Relaxed structures: La2ZnTi3O10

Biaxial strain was applied to La2ZnTi3O10 in the (110) plane. Positive strain is tensile. Indices refer to the conventional cell of the ordered crystal (I-4m2). The atoms and the rest of the lattice relaxed, so that the only stress is the imposed one.

La2ZnTi3O10 (I-4m2), relaxed in PBE (VASP):
{"group": "I-4m2", "cell": {"a": 3.841, "c": 27.404}, "sites": [["La", "4e", 0, 0, 0.4202], ["O", "4e", 0, 0, 0.0713], ["O", "4e", 0, 0, 0.2217], ["O", "4f", 0, 0.5, 0.0009], ["O", "4f", 0, 0.5, 0.1418], ["O", "4f", 0, 0.5, 0.6386], ["Ti", "2a", 0, 0, 0], ["Ti", "4e", 0, 0, 0.1559], ["Zn", "2c", 0, 0.5, 0.25]]}

La2ZnTi3O10 (I-4m2), -0.8% biaxial strain in the (110) plane, relaxed in PBE (VASP):
{"group": "F222", "cell": {"a": 5.388, "b": 5.465, "c": 27.185}, "sites": [["La", "8g", 0, 0, 0.42], ["O", "8g", 0, 0, 0.0716], ["O", "8g", 0, 0, 0.2225], ["O", "8h", 0.25, 0.25, 0.1391], ["O", "8h", 0.25, 0.25, 0.5009], ["O", "8h", 0.25, 0.25, 0.6423], ["Ti", "4a", 0, 0, 0], ["Ti", "8g", 0, 0, 0.1563], ["Zn", "4d", 0.25, 0.25, 0.75]]}

La2ZnTi3O10 (I-4m2), +0.8% biaxial strain in the (110) plane, relaxed in PBE (VASP):
{"group": "F222", "cell": {"a": 5.4, "b": 5.475, "c": 27.624}, "sites": [["La", "8g", 0, 0, 0.4204], ["O", "8g", 0, 0, 0.0709], ["O", "8g", 0, 0, 0.2209], ["O", "8h", 0.25, 0.25, 0.0009], ["O", "8h", 0.25, 0.25, 0.1413], ["O", "8h", 0.25, 0.25, 0.6382], ["Ti", "4a", 0, 0, 0], ["Ti", "8g", 0, 0, 0.1555], ["Zn", "4c", 0.25, 0.25, 0.25]]}

La2ZnTi3O10 (I-4m2), +1.6% biaxial strain in the (110) plane, relaxed in PBE (VASP):
{"group": "F222", "cell": {"a": 5.369, "b": 5.519, "c": 27.843}, "sites": [["La", "8g", 0, 0, 0.4206], ["O", "8g", 0, 0, 0.0706], ["O", "8g", 0, 0, 0.2202], ["O", "8h", 0.25, 0.25, 0.0009], ["O", "8h", 0.25, 0.25, 0.1409], ["O", "8h", 0.25, 0.25, 0.6378], ["Ti", "4a", 0, 0, 0], ["Ti", "8g", 0, 0, 0.1552], ["Zn", "4c", 0.25, 0.25, 0.25]]}

La2ZnTi3O10 (I-4m2), +1.6% biaxial strain in the (110) plane, other dimensions held, relaxed in PBE (VASP):
{"group": "F222", "cell": {"a": 5.432, "b": 5.519, "c": 27.843}, "sites": [["La", "8g", 0, 0, 0.4206], ["O", "8g", 0, 0, 0.0705], ["O", "8g", 0, 0, 0.2198], ["O", "8h", 0.25, 0.25, 0.0008], ["O", "8h", 0.25, 0.25, 0.1407], ["O", "8h", 0.25, 0.25, 0.6375], ["Ti", "4a", 0, 0, 0], ["Ti", "8g", 0, 0, 0.1547], ["Zn", "4c", 0.25, 0.25, 0.25]]}
